Relaxed structures: Fe6IrAl

In Fe6IrAl, a fraction x of the Al atoms was replaced by Sn. Every composition used one cell of 16 atoms with 2 of these sites, and the atoms and the lattice relaxed.

Fe6IrAl (C2/m), spin-polarized, relaxed in r2SCAN:
{"group": "C2/m", "cell": {"a": 7.142, "b": 4.124, "c": 7.18, "beta": 109.31}, "sites": [["Al", "2d", 0, 0.5, 0.5], ["Fe", "4i", 0.1242, 0, 0.3724], ["Fe", "4i", 0.125, 0.5, 0.8748], ["Fe", "4i", 0.2466, 0, 0.7401], ["Ir", "2a", 0, 0, 0]]}

Fe6IrAl (C2/m), spin-polarized, relaxed in PBEsol:
{"group": "C2/m", "cell": {"a": 7.042, "b": 4.061, "c": 7.018, "beta": 109.64}, "sites": [["Al", "2d", 0, 0.5, 0.5], ["Fe", "4i", 0.1246, 0, 0.3739], ["Fe", "4i", 0.1249, 0.5, 0.8745], ["Fe", "4i", 0.2481, 0, 0.7443], ["Ir", "2a", 0, 0, 0]]}

Fe6IrAl (C2/m), spin-polarized, relaxed in HSE06:
{"group": "C2/m", "cell": {"a": 7.201, "b": 4.153, "c": 7.301, "beta": 109.18}, "sites": [["Al", "2d", 0, 0.5, 0.5], ["Fe", "4i", 0.1237, 0, 0.3708], ["Fe", "4i", 0.1248, 0.5, 0.874], ["Fe", "4i", 0.2458, 0, 0.7373], ["Ir", "2a", 0, 0, 0]]}

Fe12Ir2AlSn (P2/m), spin-polarized, relaxed in PBEsol:
{"group": "P2/m", "cell": {"a": 7.105, "b": 4.096, "c": 7.117, "beta": 109.69}, "sites": [["Al", "1g", 0.5, 0, 0.5], ["Fe", "2m", 0.1246, 0, 0.3749], ["Fe", "2m", 0.2512, 0, 0.7472], ["Fe", "2m", 0.3671, 0, 0.1311], ["Fe", "2n", 0.1161, 0.5, 0.8716], ["Fe", "2n", 0.254, 0.5, 0.2542], ["Fe", "2n", 0.3699, 0.5, 0.6156], ["Ir", "1a", 0, 0, 0], ["Ir", "1f", 0, 0.5, 0.5], ["Sn", "1e", 0.5, 0.5, 0]]}

Fe12Ir2AlSn (P2/m), spin-polarized, relaxed in HSE06:
{"group": "P2/m", "cell": {"a": 7.273, "b": 4.207, "c": 7.392, "beta": 109.11}, "sites": [["Al", "1g", 0.5, 0, 0.5], ["Fe", "2m", 0.1282, 0, 0.3631], ["Fe", "2m", 0.2495, 0, 0.7399], ["Fe", "2m", 0.3762, 0, 0.1245], ["Fe", "2n", 0.1287, 0.5, 0.8832], ["Fe", "2n", 0.2564, 0.5, 0.2616], ["Fe", "2n", 0.3847, 0.5, 0.6333], ["Ir", "1a", 0, 0, 0], ["Ir", "1e", 0.5, 0.5, 0], ["Sn", "1f", 0, 0.5, 0.5]]}

Fe6IrSn (C2/m), spin-polarized, relaxed in r2SCAN:
{"group": "C2/m", "cell": {"a": 7.276, "b": 4.203, "c": 7.376, "beta": 109.21}, "sites": [["Fe", "4i", 0.1196, 0, 0.3589], ["Fe", "4i", 0.1282, 0.5, 0.8847], ["Fe", "4i", 0.2485, 0, 0.7456], ["Ir", "2a", 0, 0, 0], ["Sn", "2d", 0, 0.5, 0.5]]}

Fe6IrSn (C2/m), spin-polarized, relaxed in PBEsol:
{"group": "C2/m", "cell": {"a": 7.154, "b": 4.137, "c": 7.193, "beta": 109.25}, "sites": [["Fe", "4i", 0.1203, 0, 0.3613], ["Fe", "4i", 0.1281, 0.5, 0.8839], ["Fe", "4i", 0.2493, 0.5, 0.2481], ["Ir", "2a", 0, 0, 0], ["Sn", "2d", 0, 0.5, 0.5]]}

Fe6IrSn (C2/m), spin-polarized, relaxed in HSE06:
{"group": "C2/m", "cell": {"a": 7.35, "b": 4.242, "c": 7.505, "beta": 109.0}, "sites": [["Fe", "4i", 0.1191, 0, 0.3571], ["Fe", "4i", 0.1281, 0.5, 0.8839], ["Fe", "4i", 0.2473, 0, 0.7417], ["Ir", "2a", 0, 0, 0], ["Sn", "2d", 0, 0.5, 0.5]]}
